Relaxed structures: KCdSb

In KCdSb, one Sb atom in 8 was replaced by S, Ge or Te. All runs used one cell of 24 atoms, in which the atoms and the lattice relaxed.

KCdSb (P4/nmm), relaxed in LDA (CP2K):
{"group": "P4/nmm", "origin": 2, "cell": {"a": 4.715, "c": 8.035}, "sites": [["Cd", "2a", 0.25, 0.75, 0], ["K", "2c", 0.25, 0.25, 0.6618], ["Sb", "2c", 0.25, 0.25, 0.2157]]}

S substituting for Sb in KCdSb (P4/nmm), 1 in 8, relaxed in r2SCAN (our DFT code):
{"group": "I4mm", "cell": {"a": 9.763, "c": 16.124}, "sites": [["Cd", "8d", 0, 0.2465, 0.0039], ["Cd", "8d", 0, 0.2544, 0.4971], ["K", "2a", 0, 0, 0.3302], ["K", "2a", 0, 0, 0.8304], ["K", "4b", 0, 0.5, 0.3318], ["K", "8c", 0.2435, 0.2435, 0.6672], ["S", "2a", 0, 0, 0.589], ["Sb", "2a", 0, 0, 0.1102], ["Sb", "4b", 0, 0.5, 0.1072], ["Sb", "8c", 0.2499, 0.2499, 0.8974]]}

S substituting for Sb in KCdSb (P4/nmm), 1 in 8, relaxed in PBEsol (our DFT code):
{"group": "I4mm", "cell": {"a": 9.62, "c": 16.043}, "sites": [["Cd", "8d", 0, 0.2469, 0.0035], ["Cd", "8d", 0, 0.2535, 0.4976], ["K", "2a", 0, 0, 0.3302], ["K", "2a", 0, 0, 0.8321], ["K", "4b", 0, 0.5, 0.3319], ["K", "8c", 0.2435, 0.2435, 0.6673], ["S", "2a", 0, 0, 0.5879], ["Sb", "2a", 0, 0, 0.1108], ["Sb", "4b", 0, 0.5, 0.1077], ["Sb", "8c", 0.2497, 0.2497, 0.8965]]}

S substituting for Sb in KCdSb (P4/nmm), 1 in 8, relaxed in LDA (CP2K):
{"group": "I4mm", "cell": {"a": 9.498, "c": 15.713}, "sites": [["Cd", "8d", 0, 0.2457, 0.0033], ["Cd", "8d", 0, 0.2539, 0.4981], ["K", "2a", 0, 0, 0.332], ["K", "2a", 0, 0, 0.8276], ["K", "4b", 0, 0.5, 0.333], ["K", "8c", 0.2427, 0.2427, 0.6664], ["S", "2a", 0, 0, 0.5938], ["Sb", "2a", 0, 0, 0.114], ["Sb", "4b", 0, 0.5, 0.11], ["Sb", "8c", 0.2498, 0.2498, 0.8938]]}

Ge substituting for Sb in KCdSb (P4/nmm), 1 in 8, relaxed in r2SCAN (our DFT code):
{"group": "I4mm", "cell": {"a": 9.535, "c": 16.694}, "sites": [["Cd", "8d", 0, 0.2345, 0.5042], ["Cd", "8d", 0, 0.2517, 0.9988], ["Ge", "2a", 0, 0, 0.606], ["K", "2a", 0, 0, 0.3258], ["K", "2a", 0, 0, 0.825], ["K", "4b", 0, 0.5, 0.3296], ["K", "8c", 0.2475, 0.2475, 0.671], ["Sb", "2a", 0, 0, 0.1041], ["Sb", "4b", 0, 0.5, 0.1032], ["Sb", "8c", 0.2497, 0.2497, 0.3943]]}

Ge substituting for Sb in KCdSb (P4/nmm), 1 in 8, relaxed in PBEsol (our DFT code):
{"group": "I4mm", "cell": {"a": 9.437, "c": 16.486}, "sites": [["Cd", "8d", 0, 0.2355, 0.5038], ["Cd", "8d", 0, 0.2511, 0.9991], ["Ge", "2a", 0, 0, 0.6065], ["K", "2a", 0, 0, 0.3268], ["K", "2a", 0, 0, 0.8258], ["K", "4b", 0, 0.5, 0.3306], ["K", "8c", 0.2477, 0.2477, 0.6701], ["Sb", "2a", 0, 0, 0.1048], ["Sb", "4b", 0, 0.5, 0.1032], ["Sb", "8c", 0.2495, 0.2495, 0.3941]]}

Ge substituting for Sb in KCdSb (P4/nmm), 1 in 8, relaxed in LDA (CP2K):
{"group": "I4mm", "cell": {"a": 9.324, "c": 16.161}, "sites": [["Cd", "8d", 0, 0.2352, 0.5041], ["Cd", "8d", 0, 0.251, 0.999], ["Ge", "2a", 0, 0, 0.6088], ["K", "2a", 0, 0, 0.3276], ["K", "2a", 0, 0, 0.8259], ["K", "4b", 0, 0.5, 0.3313], ["K", "8c", 0.2476, 0.2476, 0.6694], ["Sb", "2a", 0, 0, 0.1072], ["Sb", "4b", 0, 0.5, 0.1056], ["Sb", "8c", 0.2495, 0.2495, 0.3917]]}

Te substituting for Sb in KCdSb (P4/nmm), 1 in 8, relaxed in r2SCAN (our DFT code):
{"group": "I4mm", "cell": {"a": 9.863, "c": 16.178}, "sites": [["Cd", "8d", 0, 0.2463, 0.0029], ["Cd", "8d", 0, 0.2648, 0.4946], ["K", "2a", 0, 0, 0.3339], ["K", "2a", 0, 0, 0.8333], ["K", "4b", 0, 0.5, 0.3294], ["K", "8c", 0.2498, 0.2498, 0.6677], ["Sb", "2a", 0, 0, 0.108], ["Sb", "4b", 0, 0.5, 0.1064], ["Sb", "8c", 0.25, 0.25, 0.8974], ["Te", "2a", 0, 0, 0.6027]]}

Te substituting for Sb in KCdSb (P4/nmm), 1 in 8, relaxed in PBEsol (our DFT code):
{"group": "I4mm", "cell": {"a": 9.714, "c": 16.102}, "sites": [["Cd", "8d", 0, 0.2467, 0.0026], ["Cd", "8d", 0, 0.2637, 0.4953], ["K", "2a", 0, 0, 0.3338], ["K", "2a", 0, 0, 0.8332], ["K", "4b", 0, 0.5, 0.3296], ["K", "8c", 0.2499, 0.2499, 0.6678], ["Sb", "2a", 0, 0, 0.1084], ["Sb", "4b", 0, 0.5, 0.1071], ["Sb", "8c", 0.2497, 0.2497, 0.8966], ["Te", "2a", 0, 0, 0.6018]]}

Te substituting for Sb in KCdSb (P4/nmm), 1 in 8, relaxed in LDA (CP2K):
{"group": "I4mm", "cell": {"a": 9.605, "c": 15.765}, "sites": [["Cd", "8d", 0, 0.2462, 0.0027], ["Cd", "8d", 0, 0.2646, 0.4951], ["K", "2a", 0, 0, 0.3358], ["K", "2a", 0, 0, 0.8334], ["K", "4b", 0, 0.5, 0.3307], ["K", "8c", 0.2497, 0.2497, 0.6667], ["Sb", "2a", 0, 0, 0.1114], ["Sb", "4b", 0, 0.5, 0.1096], ["Sb", "8c", 0.2496, 0.2496, 0.8941], ["Te", "2a", 0, 0, 0.6043]]}
